Orthorhombic MgCdH4F8 from first principles

MgCdH4F8 was derived from CaH2F4 (Fddd) by replacing Ca by Sr, then replacing 50% of the Sr by Cd in an ordered pattern, then replacing Sr by Mg.

How was it computed?
The geometry is from HSE06 (VASP, 520 eV cutoff) under symmetry constraints. Single-point runs followed with LAK (VASP). Values from r2SCAN (VASP) and the machine-learned potential SevenNet-0+D3(BJ) follow a separate relaxation.

Computing times, on virtual CPUs of a shared Intel Xeon server
Method | k-points | One run
HSE06 (VASP) | 3×3×3 | 5.2 min on 12 CPUs
r2SCAN (VASP) | 5×5×5 | 4.4 min on 2 CPUs
LAK (VASP) | 5×5×5 | 14 min on 1 CPU
HSE06+BSE (VASP) | 4×4×4 | 6.9 min on 16 CPUs
SevenNet-0+D3(BJ) | n/a | under 1 s on 1 CPU
One run is the wall time to compute the 14-atom cell from scratch, at fixed geometry with those k-points, plus any analysis of its bands, orbitals and charges, which differs between methods. Semilocal runs correct the energies, forces and stresses of HSE06 (VASP) for a coarse k-mesh, and a single run's time leaves them out. The time of a method with +BSE in its name includes its semilocal bands and screening, but not the run whose gap it borrows.

The HSE06 k-mesh is coarse, which can put its gap about 0.05 eV off.

Where are the atoms?
data_MgCdH4F8
_symmetry_space_group_name_H-M 'F222'
_symmetry_Int_Tables_number 22
_cell_length_a 5.415
_cell_length_b 9.58
_cell_length_c 10.224
_cell_angle_alpha 90
_cell_angle_beta 90
_cell_angle_gamma 90
loop_
_atom_site_label
_atom_site_fract_x
_atom_site_fract_y
_atom_site_fract_z
H1 0.25 0.25 0.119
H2 0 0 0.1128
F1 0.327 0.0667 0.611
F2 0.092 0.3277 0.1228
Cd1 0.25 0.25 0.75
Mg1 0 0 0.5

Mg has 8 F at 2.13 to 2.20 Å; Cd has 8 F at 2.30 to 2.38 Å.

What does the calculation predict?
Band gap (eV): HSE06 gives 7.74, r2SCAN gives 6.34, LAK gives 6.27
Formation energy (eV/atom): HSE06 gives −2.204, r2SCAN gives −2.287, SevenNet-0+D3(BJ) gives −2.142
Volume per atom (Å³): HSE06 gives 9.47, r2SCAN gives 9.23, SevenNet-0+D3(BJ) gives 9.30
Bulk modulus (GPa): SevenNet-0+D3(BJ) gives 70
Harmonic-mean electron mass (m_e): HSE06 gives 0.576, r2SCAN gives 0.570
Harmonic-mean hole mass (m_e): HSE06 gives 1.88

In HSE06 the gap is indirect; the conduction edge is mainly Cd s and F s. Excitons were added by the Bethe-Salpeter equation (HSE06+BSE, in VASP), on PBEsol bands moved rigidly to the gap of HSE06. In tests, such excitons' binding energies lay up to 35% above those of published calculations. The ions are held still. In a polar crystal their screening weakens the real binding, at times severalfold if it is well under 1 eV. The equation's k-mesh and limited bands can put its refractive index 5% off, or 10% near the absorption edge. HSE06's gap is often 1 to 3 eV too narrow in a wide-gap crystal, and about 1 eV in a thin film, which puts the excitons too low by as much, and an index up to 15% too high. In HSE06+BSE, the lowest direct exciton's binding energy is 1.55 eV, the lowest bright exciton's energy is 6.38 eV and the mean refractive index at 589 nm is 1.50. The binding energy counts from the smallest direct gap, and that exciton is dark or weak.

What is known of its stability?
At 0 K, SevenNet-0+D3(BJ) finds no imaginary vibration at the zone centre.